Relaxed structures: Fe3Co2

The outermost plane of Co on both faces of a (0001) film of Fe3Co2 was replaced by Mn, Ni or Pd. The film has 10 atoms in its cell. They relaxed, at the in-plane lattice that an earlier step gave it.

A (0001) film of Fe3Co2, about 8 Å thick ({111} on the underlying cubic axes), spin-polarized, relaxed in PBE:
10
Lattice="4.0233 0 0 -2.0117 3.4843 0 0 0 20.3548" pbc="T T F"
Co 2.012 1.161 6.672
Fe 0 0 7.326
Fe 0 2.323 8.047
Fe 2.012 1.161 8.952
Co 0 0 9.751
Co 0 2.323 10.604
Fe 2.012 1.161 11.403
Fe 0 0 12.308
Fe 0 2.323 13.028
Co 2.012 1.161 13.683

A (0001) film of Fe3Co2, about 8 Å thick ({111} on the underlying cubic axes), with Mn for the outermost Co, spin-polarized, relaxed in PBE:
10
Lattice="4.0233 0 0 -2.0117 3.4843 0 0 0 20.0113" pbc="T T F"
Mn 2.012 1.161 6.22
Fe 0 0 7.277
Fe 0 2.323 7.867
Fe 2.012 1.161 8.77
Co 0 0 9.617
Co 0 2.323 10.394
Fe 2.012 1.161 11.241
Fe 0 0 12.144
Fe 0 2.323 12.734
Mn 2.012 1.161 13.791

A (0001) film of Fe3Co2, about 8 Å thick ({111} on the underlying cubic axes), with Ni for the outermost Co, spin-polarized, relaxed in PBE:
10
Lattice="4.0233 0 0 -2.0117 3.4843 0 0 0 20.0113" pbc="T T F"
Ni 2.012 1.161 6.484
Fe 0 0 7.121
Fe 0 2.323 7.928
Fe 2.012 1.161 8.787
Co 0 0 9.566
Co 0 2.323 10.445
Fe 2.012 1.161 11.224
Fe 0 0 12.083
Fe 0 2.323 12.891
Ni 2.012 1.161 13.528

A (0001) film of Fe3Co2, about 8 Å thick ({111} on the underlying cubic axes), with Pd for the outermost Co, spin-polarized, relaxed in PBE:
10
Lattice="4.0233 0 0 -2.0117 3.4843 0 0 0 20.0113" pbc="T T F"
Pd 2.012 1.161 6.229
Fe 0 0 7.163
Fe 0 2.323 7.939
Fe 2.012 1.161 8.797
Co 0 0 9.569
Co 0 2.323 10.442
Fe 2.012 1.161 11.214
Fe 0 0 12.073
Fe 0 2.323 12.848
Pd 2.012 1.161 13.783
